Orthorhombic HfZrPd2 from first principles

HfZrPd2 was derived from HfZrAu2 (Pmmm) by replacing Au by Pd.

Method
Our DFT code relaxed the cell in PBEsol, with our DFT code's soft PAW datasets, plane waves to 420 eV, Gaussian smearing of 0.1 eV. A copy was also relaxed with the hybrid HSE06 (our DFT code).

Computing times, on virtual CPUs of a shared AMD EPYC server
Method | k-points | One run
PBEsol (our DFT code) | 13×10×6 | 34 s on 1 CPU
r2SCAN (our DFT code) | 13×10×6 | 49 s on 1 CPU
SCAN+rVV10 (VASP) | 13×10×6 | not given
HSE06 (our DFT code) | 11×8×5 | 41 s on 4 CPUs
HISS (our DFT code) | 11×8×5 | 40 s on 4 CPUs
PBEsol+DMFT (w2dynamics) | 14×12×6 | not given
One run is the wall time to compute the 4-atom cell from scratch, at fixed geometry with those k-points, plus any analysis of its bands, orbitals and charges, which differs between methods. DMFT's k-points and times are for primitive cells, which can have fewer atoms, and one run covers its bands and all the iterations of its loop.

The cell's proportions changed by 37% as it relaxed. In a related crystal, the Drude plasma energy (mean over directions) still moved with a finer grid through the Fermi surface. The plasma energy is the unscreened one, from the bands' slopes on the Fermi surface, which was sampled on a fine grid of its own, and not on the k-mesh. It is not the plasmon's energy, which is shifted by transitions between bands. Among metals that have been measured, Drude fits to optical data mostly come within 10% of such values for simple and noble metals. They are up to about 40% lower for transition metals and their compounds, and lower still for strongly correlated ones. The mean over directions is a root mean square. Spin-orbit coupling can matter with Hf: in tests on metals with 5d elements, it lowered the plasma energy by 5% typically and 17% at most. The product ρλ of resistivity and mean free path follows from the Fermi surface alone, which was sampled on a fine grid of its own, and not on the k-mesh. It assumes one mean free path λ for all electrons, and gives neither ρ nor λ by itself. The smaller it is, the less resistivity a thin film's or wire's surfaces add. As a guide to real films it is rough: among metals that have been measured, fits to resistivity against thickness match it for some, and are larger for most, at times tenfold. The mean over directions is a harmonic one. Spin-orbit coupling can matter with Hf: in tests on W and Pt, it raised ρλ by 10 to 25%. HSE06 tends to make a metal's bands too wide and its moments too large, so a GGA is often nearer to measurement.

Structure
The crystal is orthorhombic (Pmmm). Its primitive cell in extended XYZ format, in Å:
4
Lattice="3.1253 0 0 0 3.2804 0 0 0 7.0012" pbc="T T T"
Zr 0 0 3.501
Hf 0 0 0
Pd 1.563 1.64 1.598
Pd 1.563 1.64 5.404

Properties
Method | Formation energy (eV/atom) | Volume per atom (Å³) | Drude plasma energy (mean over directions), in eV | Resistivity times mean free path, ρλ (mean over directions), in 10⁻¹⁶ Ω m²
PBEsol | −0.624 | 17.94 | 5.63 | 8.32
HSE06 | −0.698 | 18.52 | n/a | n/a

It has no band gap in PBEsol. It has none in HSE06 or HISS either. Dynamical mean-field theory (PBEsol+DMFT in w2dynamics; U = 5.1 eV and J = 0.7 eV on Pd d) describes the paramagnet at 600 K. Such results depend on U and J. The paramagnet is a Fermi liquid. It has a mass enhancement of 1.0 and no large unscreened d moment.

Stability
At 0 K, PBEsol finds an imaginary vibration in a supercell of 128 atoms, which may only come from too few k-points, though HSE06 finds no imaginary vibration at the zone centre. The machine-learned potential PET-OMAD-S relaxes the crystal into a higher symmetry, or very nearly so.